Relaxed structures: NaTbSe2

Biaxial strain was applied to NaTbSe2 in the (11-20) plane. Positive strain is tensile. The atoms and the rest of the lattice relaxed, so that the only stress is the imposed one.

NaTbSe2 (R-3m), spin-polarized, relaxed in PBEsol (VASP):
{"group": "R-3m", "cell": {"a": 4.112, "c": 20.627}, "sites": [["Na", "3a", 0, 0, 0], ["Se", "6c", 0, 0, 0.2436], ["Tb", "3b", 0, 0, 0.5]]}

NaTbSe2 (R-3m), -3% biaxial strain in the (11-20) plane, spin-polarized, relaxed in PBEsol (VASP):
{"group": "C2/m", "cell": {"a": 6.908, "b": 4.184, "c": 7.057, "beta": 109.05}, "sites": [["Na", "2a", 0, 0, 0], ["Se", "4i", 0.2423, 0, 0.7358], ["Tb", "2d", 0, 0.5, 0.5]]}

NaTbSe2 (R-3m), -1.5% biaxial strain in the (11-20) plane, spin-polarized, relaxed in PBEsol (VASP):
{"group": "C2/m", "cell": {"a": 7.015, "b": 4.146, "c": 7.166, "beta": 109.05}, "sites": [["Na", "2a", 0, 0, 0], ["Se", "4i", 0.243, 0, 0.7334], ["Tb", "2d", 0, 0.5, 0.5]]}

NaTbSe2 (R-3m), +1.5% biaxial strain in the (11-20) plane, spin-polarized, relaxed in PBEsol (VASP):
{"group": "C2/m", "cell": {"a": 7.229, "b": 4.08, "c": 7.384, "beta": 109.05}, "sites": [["Na", "2a", 0, 0, 0], ["Se", "4i", 0.2441, 0, 0.728], ["Tb", "2d", 0, 0.5, 0.5]]}

NaTbSe2 (R-3m), +3% biaxial strain in the (11-20) plane, spin-polarized, relaxed in PBEsol (VASP):
{"group": "C2/m", "cell": {"a": 7.336, "b": 4.051, "c": 7.493, "beta": 109.05}, "sites": [["Na", "2a", 0, 0, 0], ["Se", "4i", 0.2446, 0, 0.7252], ["Tb", "2d", 0, 0.5, 0.5]]}

NaTbSe2 (R-3m), +3% biaxial strain in the (11-20) plane, other dimensions held, spin-polarized, relaxed in PBEsol (VASP):
{"group": "C2/m", "cell": {"a": 7.336, "b": 4.112, "c": 7.493, "beta": 109.05}, "sites": [["Na", "2a", 0, 0, 0], ["Se", "4i", 0.2432, 0, 0.7238], ["Tb", "2d", 0, 0.5, 0.5]]}
